Sb2SeTe2 (P-1)

The starting structure is that of Sb2Te3 (R-3m), with 1/3 of the Te replaced by Se in one ordered arrangement.

r2SCAN+D3(BJ): meta-GGA DFT (VASP), gave the structure
HSE06+D3: hybrid DFT (VASP), relaxed for itself
rev-vdW-DF2: plane-wave DFT (VASP), relaxed for itself

Computing times, on virtual CPUs of a shared AMD EPYC server
Method | k-points | One run
r2SCAN+D3(BJ) (VASP) | 6×3×3 | not given
r2SCAN+D3(BJ) (GPAW) | 6×3×3 | 23 min on 8 CPUs
rev-vdW-DF2 (VASP) | 6×3×3 | not given
LAK (VASP) | 6×3×3 | not given
MGGAC (VASP) | 6×3×3 | not given
HSE06+D3 (VASP) | 4×2×2 | not given
One run is the wall time to compute the 15-atom cell from scratch, at fixed geometry with those k-points, plus any analysis of its bands, orbitals and charges, which differs between methods. Semilocal runs correct the energies, forces and stresses of HSE06+D3 (VASP) for a coarse k-mesh, and a single run's time leaves them out.

The relaxed crystal lies within 0.1 Å of the higher symmetry C2/m. In a test of crystals so near a higher symmetry, about one in twenty had stopped over 1 meV per atom short of its minimum. Spin-orbit coupling is left out of the properties listed below, though the crystal holds Sb and Te. HSE06+D3 (VASP): In tests on layered crystals, this functional mostly had a layer's own lattice within 1%, but put the layers 2 to 3% too far apart. The HSE06+D3 k-mesh is coarse, which can put its gap about 0.05 eV off.

Band gap (eV): r2SCAN+D3(BJ) gives 0.27, HSE06+D3 gives 0.42, rev-vdW-DF2 gives 0.00
Formation energy (eV/atom): r2SCAN+D3(BJ) gives −0.176, rev-vdW-DF2 gives −0.172
Volume per atom (Å³): r2SCAN+D3(BJ) gives 30.87, HSE06+D3 gives 30.53, rev-vdW-DF2 gives 30.82

The r2SCAN+D3(BJ) gap is so narrow that the bands may be crossed or inverted.

The measured band gap is 0.242 eV at 300 K (Kovalenko et al., 2025; one of 2 reports; on samples of about this composition whose sites are disordered), while HSE06+D3 gives 0.42 eV.

At 0 K, the machine-learned potential MACE-MPA-0+D3(BJ) finds no imaginary vibration in a supercell of 60 atoms.

The crystal is triclinic (P-1). Its primitive cell in POSCAR format:
Sb2SeTe2
1.0
0.0001 4.1957 0.0011
4.9111 -0.0024 -10.1645
-10.8938 -2.0982 0.0762
Se Sb Te
3 6 6
Direct
0.4777 0.6622 0.9567
0.5223 0.3378 0.0433
0 0 0
0.7306 0.7998 0.4616
0.5928 0.1852 0.1854
0.4072 0.8148 0.8146
0.2694 0.2002 0.5384
0.0638 0.8114 0.1282
0.9362 0.1886 0.8718
0.8672 0.3659 0.7333
0.3332 0.9995 0.6662
0.1328 0.6341 0.2667
0.188 0.3572 0.375
0.812 0.6428 0.625
0.6668 0.0005 0.3338